Relaxed structures: Ga2S3

In Ga2S3, one Ga atom in 24 (site 1 of 2) was replaced by Te or Au. All runs used one cell of 60 atoms, in which the atoms and the lattice relaxed.

Ga2S3 (Cc), relaxed in PBE0:
{"group": "Cc", "cell": {"a": 11.314, "b": 6.489, "c": 7.069, "beta": 121.16}, "sites": [["Ga", "4a", 0.0006, 0.0656, 0.0006], ["Ga", "4a", 0.3415, 0.0975, 0.0109], ["S", "4a", 0.1373, 0.0842, 0.3835], ["S", "4a", 0.2999, 0.409, 0.8663], ["S", "4a", 0.4686, 0.089, 0.3935]]}

Te substituting for Ga (site 1 of 2) in Ga2S3 (Cc), 1 in 24, spin-polarized, relaxed in HSE06:
60
Lattice="11.4792 -0.0351 0.0313 1.9706 9.8179 6.0753 2.031 -9.8047 6.0353" pbc="T T T"
S 5.606 -0.072 0.665
S 1.706 -0.658 0.822
S 9.415 -0.462 0.759
Ga 3.62 -3.788 2.903
Ga 5.689 -0.412 2.87
Ga 11.415 -3.906 2.951
Ga 11.499 2.585 2.986
Ga 3.841 2.849 3.048
Ga 9.597 -0.423 3.065
S 5.664 -2.722 3.161
S 7.636 -6.054 3.743
S 1.799 -2.704 3.743
S 9.579 -2.667 3.716
S 3.796 0.587 3.725
S 9.623 3.772 3.688
S 11.419 -5.936 3.801
S 7.598 0.514 3.802
S 1.857 3.797 3.757
S 5.652 3.825 3.823
S 11.386 0.571 3.886
Ga 3.909 -5.862 5.984
Ga 9.604 -2.628 6.044
Ga 3.827 0.652 6.042
Ga 9.739 3.649 5.988
Ga 3.713 7.139 5.998
Ga 13.488 -9.409 6.064
Ga 9.622 -8.988 6.084
Ga 7.781 -6.062 6.088
Ga 13.449 -2.856 6.101
Ga 7.716 0.409 6.113
Ga 13.47 3.657 6.126
Te 7.995 6.741 6.595
S 13.533 -7.149 6.712
S 3.849 -3.78 6.724
S 7.713 -3.814 6.715
S 7.761 2.683 6.727
S 13.276 5.913 6.711
S 5.763 -7.014 6.762
S 9.698 -6.895 6.784
S 11.469 -3.821 6.777
S 13.443 -0.614 6.755
S 5.703 -0.526 6.764
S 11.563 2.512 6.801
S 5.296 5.727 6.767
S 10.082 5.694 6.84
S 9.496 -0.607 6.935
S 3.785 2.678 6.891
Ga 7.787 -3.917 9.058
Ga 11.592 -3.747 9.102
Ga 13.435 -0.664 9.082
Ga 5.841 -0.463 9.098
Ga 7.74 2.617 9.058
Ga 11.615 2.802 9.12
S 5.864 -2.706 9.711
S 3.848 0.508 9.794
S 11.613 0.594 9.826
S 5.859 3.843 9.753
S 9.654 -2.849 9.874
S 13.403 -2.726 9.867
S 7.609 0.587 9.909

Te substituting for Ga (site 1 of 2) in Ga2S3 (Cc), 1 in 24, spin-polarized, relaxed in PBEsol:
60
Lattice="11.2754 -0.057 0.0078 1.904 9.6448 6.0077 2.002 -9.6443 5.9753" pbc="T T T"
S 5.413 -0.094 0.639
S 9.233 -0.568 0.706
S 1.732 -0.589 0.825
Ga 11.219 -3.857 2.915
Ga 3.57 -3.728 2.888
Ga 5.564 -0.437 2.852
Ga 11.276 2.528 2.939
Ga 9.413 -0.452 3.013
Ga 3.764 2.78 3.01
S 5.62 -2.722 3.195
S 9.359 3.648 3.626
S 7.516 -5.886 3.674
S 9.335 -2.686 3.655
S 1.768 -2.58 3.69
S 3.642 0.531 3.671
S 7.453 0.573 3.724
S 1.811 3.809 3.694
S 11.283 -5.89 3.76
S 11.223 0.508 3.833
S 5.594 3.725 3.792
Ga 3.835 -5.775 5.928
Ga 9.564 3.558 5.922
Ga 3.642 7.036 5.935
Ga 13.245 -9.261 5.978
Ga 9.431 -8.898 6.008
Ga 7.641 -5.984 6.018
Ga 13.206 -2.831 6.021
Ga 9.428 -2.608 5.975
Ga 7.571 0.404 6.034
Ga 3.738 0.629 5.981
Ga 1.948 3.633 6.028
Te 7.865 6.6 6.504
S 13.205 -7.009 6.611
S 3.843 -3.684 6.645
S 7.511 -3.745 6.638
S 7.543 2.671 6.634
S 12.987 5.824 6.613
S 5.649 -6.998 6.665
S 9.562 -6.81 6.72
S 11.255 -3.86 6.677
S 5.585 -0.6 6.661
S 13.113 -0.597 6.653
S 11.361 2.352 6.691
S 5.201 5.59 6.672
S 10 5.586 6.747
S 3.774 2.662 6.814
S 9.362 -0.588 6.873
Ga 7.637 -3.853 8.972
Ga 11.384 -3.723 9.002
Ga 13.177 -0.68 8.971
Ga 5.72 -0.468 8.99
Ga 7.577 2.572 8.957
Ga 11.392 2.714 9.002
S 5.677 -2.704 9.595
S 5.651 3.717 9.634
S 13.227 -2.745 9.747
S 11.306 0.507 9.692
S 3.758 0.577 9.664
S 9.48 -2.72 9.757
S 7.516 0.534 9.8

Te substituting for Ga (site 1 of 2) in Ga2S3 (Cc), 1 in 24, spin-polarized, relaxed in r2SCAN:
60
Lattice="11.4034 -0.0513 0.0184 1.9367 9.7567 6.0597 2.0248 -9.7499 6.0206" pbc="T T T"
S 9.34 -0.505 0.739
S 5.525 -0.088 0.66
S 1.713 -0.623 0.817
Ga 11.346 -3.899 2.938
Ga 3.613 -3.759 2.902
Ga 5.634 -0.427 2.867
Ga 9.524 -0.442 3.044
Ga 11.411 2.558 2.964
Ga 3.807 2.825 3.035
S 5.649 -2.717 3.212
S 7.594 -6.009 3.722
S 1.792 -2.666 3.733
S 9.494 -2.681 3.696
S 3.736 0.569 3.71
S 9.524 3.722 3.67
S 1.835 3.798 3.741
S 11.366 -5.929 3.785
S 7.541 0.525 3.777
S 5.625 3.789 3.809
S 11.321 0.541 3.857
Ga 13.396 -9.365 6.033
Ga 3.877 -5.831 5.965
Ga 9.536 -2.627 6.02
Ga 3.788 0.641 6.023
Ga 9.674 3.592 5.967
Ga 3.689 7.114 5.983
Ga 9.544 -8.968 6.061
Ga 7.728 -6.039 6.065
Ga 13.359 -2.855 6.073
Ga 7.657 0.399 6.085
Ga 1.977 3.671 6.076
Te 7.977 6.681 6.566
S 13.409 -7.108 6.678
S 5.715 -7 6.736
S 3.837 -3.752 6.71
S 7.639 -3.796 6.692
S 11.388 -3.836 6.748
S 5.653 -0.554 6.732
S 13.321 -0.621 6.726
S 7.678 2.669 6.7
S 5.269 5.707 6.745
S 13.185 5.872 6.685
S 9.634 -6.882 6.774
S 11.492 2.443 6.769
S 10.062 5.618 6.827
S 9.441 -0.607 6.909
S 3.778 2.667 6.867
Ga 7.727 -3.898 9.034
Ga 13.331 -0.68 9.05
Ga 7.669 2.597 9.03
Ga 11.514 -3.748 9.071
Ga 5.789 -0.469 9.063
Ga 11.527 2.757 9.085
S 5.796 -2.706 9.683
S 5.778 3.803 9.72
S 9.589 -2.805 9.834
S 13.327 -2.738 9.838
S 3.808 0.525 9.762
S 11.493 0.553 9.79
S 7.563 0.566 9.873

Te substituting for Ga (site 1 of 2) in Ga2S3 (Cc), 1 in 24, spin-polarized, relaxed in PBE0:
60
Lattice="11.4477 -0.0379 0.025 1.9594 9.7991 6.0689 2.0246 -9.7883 6.031" pbc="T T T"
S 5.579 -0.082 0.661
S 1.708 -0.648 0.817
S 9.388 -0.472 0.752
Ga 11.381 -3.901 2.944
Ga 3.606 -3.785 2.902
Ga 5.669 -0.415 2.867
Ga 11.462 2.581 2.979
Ga 3.828 2.841 3.044
Ga 9.569 -0.427 3.058
S 5.654 -2.726 3.159
S 7.616 -6.039 3.736
S 1.793 -2.691 3.74
S 9.545 -2.667 3.71
S 3.777 0.58 3.72
S 9.586 3.761 3.684
S 11.396 -5.931 3.79
S 7.575 0.516 3.794
S 1.849 3.796 3.753
S 5.638 3.815 3.817
S 11.36 0.565 3.873
Ga 3.895 -5.854 5.98
Ga 9.574 -2.628 6.036
Ga 3.811 0.646 6.036
Ga 9.712 3.641 5.982
Ga 3.697 7.13 5.99
Ga 13.448 -9.392 6.053
Ga 9.588 -8.983 6.075
Ga 7.758 -6.054 6.081
Ga 13.409 -2.854 6.091
Ga 7.693 0.409 6.104
Ga 13.432 3.648 6.114
Te 7.973 6.716 6.596
S 13.483 -7.135 6.702
S 3.845 -3.77 6.711
S 7.683 -3.809 6.708
S 13.395 -0.615 6.744
S 7.732 2.682 6.718
S 13.232 5.901 6.7
S 5.744 -7.009 6.754
S 9.675 -6.889 6.771
S 11.434 -3.824 6.765
S 5.684 -0.531 6.755
S 11.53 2.497 6.79
S 5.271 5.715 6.76
S 10.067 5.685 6.833
S 9.475 -0.605 6.921
S 3.781 2.673 6.879
Ga 7.761 -3.91 9.049
Ga 7.712 2.612 9.048
Ga 11.554 -3.744 9.09
Ga 13.391 -0.667 9.069
Ga 5.82 -0.464 9.088
Ga 11.579 2.791 9.108
S 5.835 -2.705 9.701
S 5.829 3.83 9.743
S 13.369 -2.729 9.849
S 3.831 0.513 9.783
S 11.567 0.585 9.812
S 9.623 -2.84 9.863
S 7.591 0.582 9.894

Au substituting for Ga (site 1 of 2) in Ga2S3 (Cc), 1 in 24, relaxed in HSE06:
60
Lattice="11.4238 -0.0255 0.0816 1.9964 9.7797 6.1064 2.0408 -9.7252 6.0049" pbc="T T T"
S 5.682 -0.489 0.721
S 1.758 -0.578 0.826
S 9.402 -0.473 0.799
Ga 5.724 -0.588 2.948
Ga 11.434 -3.875 3.015
Ga 3.825 -3.629 2.973
Ga 11.462 2.595 3.046
Ga 9.568 -0.399 3.097
Ga 3.842 2.807 3.053
S 3.875 -5.88 3.658
S 7.619 -5.942 3.708
S 1.851 -2.67 3.726
S 9.554 -2.657 3.712
S 3.828 0.585 3.729
S 9.556 3.767 3.734
S 5.622 -2.647 3.789
S 7.589 0.547 3.821
S 1.871 3.802 3.762
S 11.394 -5.904 3.867
S 5.608 3.845 3.864
S 11.353 0.584 3.95
Ga 3.909 -5.812 5.968
Ga 9.555 -2.599 6.023
Ga 3.867 0.675 6.027
Ga 9.731 3.815 6.031
Ga 3.832 7.201 6.016
Ga 13.448 -9.303 6.101
Ga 9.519 -9.034 6.111
Ga 7.736 -6.023 6.052
Ga 13.429 -2.809 6.118
Ga 7.741 0.464 6.121
Ga 2.052 3.71 6.085
Au 7.774 6.395 6.16
S 9.911 5.991 6.636
S 13.463 -7.06 6.744
S 5.75 -6.998 6.734
S 7.654 -3.778 6.677
S 9.591 -6.931 6.804
S 11.419 -3.77 6.788
S 13.429 -0.587 6.84
S 5.737 -0.476 6.791
S 7.792 2.733 6.757
S 5.562 5.908 6.787
S 13.396 5.931 6.806
S 3.765 -3.804 6.885
S 11.526 2.641 6.861
S 3.825 2.694 6.91
S 9.476 -0.615 6.991
Ga 7.684 -3.862 8.989
Ga 11.502 -3.712 9.086
Ga 5.863 -0.366 9.099
Ga 7.744 2.675 9.079
Ga 13.401 -0.626 9.164
Ga 11.614 2.825 9.189
S 5.833 -2.613 9.713
S 3.855 0.553 9.812
S 9.529 -2.759 9.854
S 7.635 0.648 9.94
S 11.562 0.608 9.863
S 13.274 -2.707 9.992

Au substituting for Ga (site 1 of 2) in Ga2S3 (Cc), 1 in 24, relaxed in PBEsol:
60
Lattice="11.2071 -0.0238 0.0696 1.9536 9.5978 6.0537 1.9953 -9.5394 5.9459" pbc="T T T"
S 5.494 -0.481 0.71
S 1.803 -0.522 0.828
S 9.225 -0.542 0.764
Ga 3.756 -3.578 2.934
Ga 5.608 -0.589 2.941
Ga 11.216 -3.797 2.988
Ga 11.229 2.556 3.034
Ga 3.776 2.747 3.029
Ga 9.379 -0.411 3.064
S 3.721 -5.814 3.635
S 7.472 -5.755 3.645
S 9.285 -2.658 3.655
S 1.814 -2.535 3.669
S 3.68 0.533 3.698
S 9.28 3.65 3.69
S 1.833 3.808 3.717
S 11.234 -5.836 3.827
S 5.554 -2.638 3.804
S 7.435 0.618 3.758
S 5.561 3.749 3.844
S 11.193 0.526 3.913
Ga 3.828 -5.7 5.938
Ga 13.199 -9.111 6.037
Ga 7.577 -5.903 5.984
Ga 13.162 -2.735 6.04
Ga 9.358 -2.568 5.961
Ga 3.794 0.662 5.989
Ga 2.004 3.656 6.037
Ga 9.522 3.806 5.979
Ga 3.795 7.059 5.987
Ga 9.322 -8.883 6.05
Ga 7.595 0.487 6.062
Au 7.675 6.365 6.085
S 9.835 5.967 6.53
S 7.415 -3.672 6.593
S 5.63 -6.956 6.654
S 13.124 -6.879 6.677
S 9.449 -6.781 6.741
S 11.197 -3.792 6.673
S 5.631 -0.543 6.713
S 7.563 2.742 6.688
S 5.498 5.728 6.71
S 13.093 5.869 6.735
S 13.097 -0.529 6.775
S 11.286 2.531 6.766
S 3.73 -3.685 6.855
S 9.36 -0.569 6.914
S 3.813 2.69 6.86
Ga 7.543 -3.771 8.899
Ga 11.24 -3.657 8.974
Ga 5.753 -0.373 9.021
Ga 7.583 2.634 9
Ga 13.144 -0.622 9.095
Ga 11.384 2.759 9.084
S 5.649 -2.603 9.631
S 9.338 -2.587 9.685
S 3.777 0.625 9.708
S 11.26 0.547 9.761
S 7.561 0.596 9.842
S 13.077 -2.731 9.882

Au substituting for Ga (site 1 of 2) in Ga2S3 (Cc), 1 in 24, relaxed in r2SCAN:
60
Lattice="11.339 -0.0284 0.0683 1.972 9.7098 6.0897 2.0213 -9.6614 5.9958" pbc="T T T"
S 5.602 -0.477 0.713
S 1.768 -0.554 0.819
S 9.33 -0.502 0.781
Ga 5.672 -0.59 2.937
Ga 11.342 -3.851 3
Ga 3.788 -3.617 2.96
Ga 11.364 2.58 3.036
Ga 3.814 2.786 3.042
Ga 9.489 -0.41 3.078
S 3.815 -5.862 3.655
S 7.562 -5.885 3.689
S 9.451 -2.66 3.698
S 1.831 -2.63 3.717
S 3.771 0.567 3.718
S 9.454 3.731 3.727
S 11.326 -5.883 3.847
S 5.591 -2.648 3.778
S 7.525 0.561 3.8
S 1.854 3.798 3.751
S 5.589 3.809 3.847
S 11.284 0.559 3.924
Ga 7.673 -5.985 6.032
Ga 3.871 -5.775 5.962
Ga 9.479 -2.597 6.006
Ga 3.833 0.669 6.013
Ga 9.649 3.796 6.025
Ga 3.799 7.15 6.005
Ga 13.342 -9.237 6.078
Ga 9.438 -8.99 6.089
Ga 13.322 -2.785 6.091
Ga 7.675 0.464 6.101
Ga 2.027 3.688 6.072
Au 7.722 6.357 6.155
S 5.699 -6.979 6.716
S 13.328 -6.999 6.726
S 7.566 -3.746 6.656
S 7.698 2.722 6.736
S 9.86 5.936 6.676
S 9.529 -6.889 6.787
S 11.332 -3.778 6.761
S 13.297 -0.568 6.808
S 5.687 -0.504 6.77
S 11.436 2.581 6.827
S 5.506 5.838 6.765
S 13.267 5.901 6.779
S 3.757 -3.759 6.863
S 3.817 2.691 6.888
S 9.428 -0.602 6.958
Ga 7.632 -3.831 8.967
Ga 11.403 -3.688 9.063
Ga 13.297 -0.626 9.13
Ga 5.811 -0.377 9.079
Ga 7.67 2.651 9.053
Ga 11.516 2.788 9.148
S 5.76 -2.615 9.695
S 9.453 -2.699 9.807
S 3.82 0.576 9.786
S 11.441 0.577 9.83
S 13.212 -2.713 9.931
S 7.599 0.62 9.903

Au substituting for Ga (site 1 of 2) in Ga2S3 (Cc), 1 in 24, relaxed in PBE0:
60
Lattice="11.3912 -0.0258 0.0729 1.9858 9.7637 6.0994 2.0308 -9.712 6.002" pbc="T T T"
S 5.656 -0.487 0.715
S 1.758 -0.573 0.826
S 9.374 -0.477 0.792
Ga 5.702 -0.586 2.94
Ga 11.397 -3.869 3.005
Ga 3.805 -3.629 2.971
Ga 11.426 2.592 3.034
Ga 3.829 2.8 3.047
Ga 9.538 -0.399 3.088
S 3.854 -5.878 3.654
S 7.596 -5.929 3.702
S 1.841 -2.66 3.725
S 9.518 -2.656 3.703
S 3.807 0.579 3.723
S 9.518 3.756 3.724
S 5.613 -2.653 3.769
S 7.563 0.549 3.814
S 1.864 3.801 3.756
S 11.369 -5.896 3.854
S 11.326 0.581 3.936
S 5.595 3.837 3.856
Ga 7.712 -6.015 6.047
Ga 3.892 -5.807 5.963
Ga 9.52 -2.597 6.012
Ga 3.848 0.669 6.02
Ga 9.699 3.8 6.019
Ga 3.815 7.192 6.008
Ga 13.404 -9.288 6.09
Ga 9.485 -9.022 6.102
Ga 13.384 -2.806 6.106
Ga 7.714 0.462 6.112
Ga 2.044 3.703 6.078
Au 7.755 6.388 6.162
S 9.894 5.978 6.62
S 5.728 -6.994 6.727
S 13.411 -7.046 6.731
S 7.622 -3.772 6.671
S 7.759 2.73 6.747
S 9.563 -6.924 6.799
S 11.38 -3.77 6.78
S 13.377 -0.587 6.825
S 5.714 -0.483 6.782
S 11.49 2.631 6.848
S 5.542 5.898 6.778
S 13.349 5.922 6.789
S 3.762 -3.794 6.868
S 3.815 2.686 6.901
S 9.447 -0.614 6.981
Ga 7.652 -3.858 8.982
Ga 11.465 -3.711 9.075
Ga 13.353 -0.626 9.149
Ga 5.839 -0.367 9.088
Ga 7.715 2.671 9.067
Ga 11.577 2.818 9.176
S 5.803 -2.611 9.704
S 3.836 0.555 9.804
S 11.515 0.603 9.848
S 9.497 -2.757 9.855
S 7.613 0.644 9.925
S 13.235 -2.707 9.978
